Relaxed structures: HfS3

A uniaxial stress strained HfS3 along [010]. Positive strain is tensile. The atoms and the rest of the lattice relaxed, so that the only stress is the imposed one.

HfS3 (P21/m), +1.5% uniaxial strain along [010], relaxed in HSE06+D3 (VASP):
{"group": "P2_1/m", "cell": {"a": 5.065, "b": 3.631, "c": 9.086, "beta": 96.8}, "sites": [["Hf", "2e", 0.2178, 0.75, 0.348], ["S", "2e", 0.022, 0.75, 0.8204], ["S", "2e", 0.2609, 0.25, 0.5511], ["S", "2e", 0.3833, 0.25, 0.1781]]}

HfS3 (P21/m), +1.5% uniaxial strain along [010], relaxed in rVV10 (our DFT code):
{"group": "P2_1/m", "cell": {"a": 5.136, "b": 3.694, "c": 8.992, "beta": 97.02}, "sites": [["Hf", "2e", 0.2167, 0.75, 0.3432], ["S", "2e", 0.0287, 0.75, 0.8288], ["S", "2e", 0.2615, 0.25, 0.5522], ["S", "2e", 0.3814, 0.25, 0.1671]]}

HfS3 (P21/m), +1.5% uniaxial strain along [010], relaxed in r2SCAN+D3(BJ) (our DFT code):
{"group": "P2_1/m", "cell": {"a": 5.082, "b": 3.649, "c": 8.934, "beta": 97.35}, "sites": [["Hf", "2e", 0.2152, 0.75, 0.3445], ["S", "2e", 0.0299, 0.75, 0.8273], ["S", "2e", 0.262, 0.25, 0.5522], ["S", "2e", 0.3778, 0.25, 0.1698]]}

HfS3 (P21/m), +3% uniaxial strain along [010], relaxed in HSE06+D3 (VASP):
{"group": "P2_1/m", "cell": {"a": 5.051, "b": 3.685, "c": 9.044, "beta": 96.85}, "sites": [["Hf", "2e", 0.2175, 0.75, 0.3474], ["S", "2e", 0.0229, 0.75, 0.8201], ["S", "2e", 0.2608, 0.25, 0.5501], ["S", "2e", 0.3833, 0.25, 0.1783]]}

HfS3 (P21/m), +3% uniaxial strain along [010], relaxed in rVV10 (our DFT code):
{"group": "P2_1/m", "cell": {"a": 5.121, "b": 3.749, "c": 8.947, "beta": 97.06}, "sites": [["Hf", "2e", 0.2163, 0.75, 0.3425], ["S", "2e", 0.0296, 0.75, 0.8285], ["S", "2e", 0.2614, 0.25, 0.5512], ["S", "2e", 0.3813, 0.25, 0.167]]}

HfS3 (P21/m), +3% uniaxial strain along [010], relaxed in r2SCAN+D3(BJ) (our DFT code):
{"group": "P2_1/m", "cell": {"a": 5.068, "b": 3.702, "c": 8.891, "beta": 97.38}, "sites": [["Hf", "2e", 0.215, 0.75, 0.3438], ["S", "2e", 0.0305, 0.75, 0.8271], ["S", "2e", 0.2618, 0.25, 0.5513], ["S", "2e", 0.378, 0.25, 0.1699]]}

HfS3 (P21/m), +4.5% uniaxial strain along [010], relaxed in HSE06+D3 (VASP):
{"group": "P2_1/m", "cell": {"a": 5.036, "b": 3.738, "c": 9.001, "beta": 96.84}, "sites": [["Hf", "2e", 0.2174, 0.75, 0.3468], ["S", "2e", 0.0231, 0.75, 0.8198], ["S", "2e", 0.2606, 0.25, 0.5491], ["S", "2e", 0.384, 0.25, 0.1786]]}

HfS3 (P21/m), +4.5% uniaxial strain along [010], relaxed in rVV10 (our DFT code):
{"group": "P2_1/m", "cell": {"a": 5.105, "b": 3.803, "c": 8.899, "beta": 97.07}, "sites": [["Hf", "2e", 0.2162, 0.75, 0.3417], ["S", "2e", 0.0302, 0.75, 0.8284], ["S", "2e", 0.2613, 0.25, 0.5503], ["S", "2e", 0.3816, 0.25, 0.1668]]}

HfS3 (P21/m), +4.5% uniaxial strain along [010], relaxed in r2SCAN+D3(BJ) (our DFT code):
{"group": "P2_1/m", "cell": {"a": 5.053, "b": 3.756, "c": 8.845, "beta": 97.38}, "sites": [["Hf", "2e", 0.2149, 0.75, 0.3431], ["S", "2e", 0.0309, 0.75, 0.8269], ["S", "2e", 0.2616, 0.25, 0.5503], ["S", "2e", 0.3785, 0.25, 0.1699]]}

HfS3 (P21/m), +4.5% uniaxial strain along [010], relaxed in LDA (VASP):
{"group": "P2_1/m", "cell": {"a": 4.935, "b": 3.698, "c": 8.657, "beta": 97.34}, "sites": [["Hf", "2e", 0.2143, 0.75, 0.3408], ["S", "2e", 0.0376, 0.75, 0.8296], ["S", "2e", 0.2619, 0.25, 0.5516], ["S", "2e", 0.3831, 0.25, 0.1665]]}

HfS3 (P21/m), +4.5% uniaxial strain along [010], other dimensions held, relaxed in HSE06+D3 (VASP):
{"group": "P2_1/m", "cell": {"a": 5.079, "b": 3.738, "c": 9.125, "beta": 96.76}, "sites": [["Hf", "2e", 0.2183, 0.75, 0.3493], ["S", "2e", 0.0196, 0.75, 0.8157], ["S", "2e", 0.2604, 0.25, 0.5488], ["S", "2e", 0.3843, 0.25, 0.1833]]}

HfS3 (P21/m), +4.5% uniaxial strain along [010], other dimensions held, relaxed in rVV10 (our DFT code):
{"group": "P2_1/m", "cell": {"a": 5.15, "b": 3.803, "c": 9.037, "beta": 96.99}, "sites": [["Hf", "2e", 0.2168, 0.75, 0.3443], ["S", "2e", 0.0261, 0.75, 0.8249], ["S", "2e", 0.2609, 0.25, 0.5499], ["S", "2e", 0.3827, 0.25, 0.1723]]}

HfS3 (P21/m), +4.5% uniaxial strain along [010], other dimensions held, relaxed in r2SCAN+D3(BJ) (our DFT code):
{"group": "P2_1/m", "cell": {"a": 5.096, "b": 3.756, "c": 8.975, "beta": 97.32}, "sites": [["Hf", "2e", 0.2156, 0.75, 0.3457], ["S", "2e", 0.0274, 0.75, 0.8231], ["S", "2e", 0.2614, 0.25, 0.5499], ["S", "2e", 0.379, 0.25, 0.1749]]}
